Relaxed structures: WMoS4

Sheets with different numbers of (100) layers were taken from layered WMoS4, stacked as in the bulk. Indices refer to the conventional cell of the ordered crystal (Cm). On the hexagonal axes of the simpler crystal in which Mo and W aren't told apart, (100) is of the type {0001}. Each sheet stands free in vacuum, and its atoms and in-plane lattice relaxed.

A sheet of WMoS4 (Cm), 1 layer, relaxed in r2SCAN+D3(BJ) (VASP):
6
Lattice="5.4958 0 0 0 3.1726 0 0 0 16.1355" pbc="T T F"
S 3.667 0 6.508
S 0.913 1.586 6.51
W 5.49 0 8.067
Mo 2.754 1.586 8.067
S 3.667 0 9.626
S 0.913 1.586 9.624

A sheet of WMoS4 (Cm), 2 layers, relaxed in r2SCAN+D3(BJ) (VASP):
12
Lattice="5.4948 0 0 0 3.172 0 0 0 22.146" pbc="T T F"
S 3.666 0 6.415
S 0.914 1.586 6.416
W 5.489 0 7.973
Mo 2.754 1.586 7.973
S 3.666 0 9.531
S 0.914 1.586 9.529
S 5.491 0 12.616
S 2.749 1.586 12.614
Mo 1.836 0 14.171
W 4.572 1.586 14.171
S 5.491 0 15.728
S 2.749 1.586 15.73
